Relaxed structures: Sc2GeSe4

In Sc2GeSe4, every Se atom was replaced by S or Te. Each began in the structure of Sc2GeSe4, and the atoms and the lattice relaxed within its symmetry.

Sc2GeSe4 (R-3m), relaxed in HSE06+D3(BJ) (our DFT code):
{"group": "R-3m", "cell": {"a": 3.641, "c": 43.858}, "sites": [["Ge", "3a", 0, 0, 0], ["Sc", "6c", 0, 0, 0.1316], ["Se", "6c", 0, 0, 0.3002], ["Se", "6c", 0, 0, 0.4324]]}

Sc2GeS4 (R-3m), relaxed in HSE06+D3(BJ) (our DFT code):
{"group": "R-3m", "cell": {"a": 3.513, "c": 42.175}, "sites": [["Ge", "3a", 0, 0, 0], ["S", "6c", 0, 0, 0.3019], ["S", "6c", 0, 0, 0.4326], ["Sc", "6c", 0, 0, 0.13]]}

Sc2GeTe4 (R-3m), unstable to distortion according to a learned potential, relaxed in r2SCAN+D3(BJ) (our DFT code):
{"group": "R-3m", "cell": {"a": 3.913, "c": 48.992}, "sites": [["Ge", "3a", 0, 0, 0], ["Sc", "6c", 0, 0, 0.135], ["Te", "6c", 0, 0, 0.2991], ["Te", "6c", 0, 0, 0.4351]]}

Sc2GeTe4 (R-3m), unstable to distortion according to a learned potential, relaxed in rVV10 (our DFT code):
{"group": "R-3m", "cell": {"a": 3.992, "c": 47.876}, "sites": [["Ge", "3a", 0, 0, 0], ["Sc", "6c", 0, 0, 0.1363], ["Te", "6c", 0, 0, 0.2968], ["Te", "6c", 0, 0, 0.4357]]}

Sc2GeTe4 (R-3m), unstable to distortion according to a learned potential, relaxed in HSE06+D3(BJ) (our DFT code):
{"group": "R-3m", "cell": {"a": 3.823, "c": 46.963}, "sites": [["Ge", "3a", 0, 0, 0], ["Sc", "6c", 0, 0, 0.1349], ["Te", "6c", 0, 0, 0.2978], ["Te", "6c", 0, 0, 0.4325]]}

Sc2GeTe4 (R-3m), unstable to distortion according to a learned potential, relaxed in LDA (CP2K):
{"group": "R-3m", "cell": {"a": 3.862, "c": 46.509}, "sites": [["Ge", "3a", 0, 0, 0], ["Sc", "6c", 0, 0, 0.1362], ["Te", "6c", 0, 0, 0.2969], ["Te", "6c", 0, 0, 0.4346]]}

Sc2GeS4 (R-3m), held on the lattice of Sc2GeSe4, relaxed in HSE06+D3(BJ) (our DFT code):
{"group": "R-3m", "cell": {"a": 3.641, "c": 43.838}, "sites": [["Ge", "3a", 0, 0, 0], ["S", "6c", 0, 0, 0.3037], ["S", "6c", 0, 0, 0.4362], ["Sc", "6c", 0, 0, 0.1305]]}
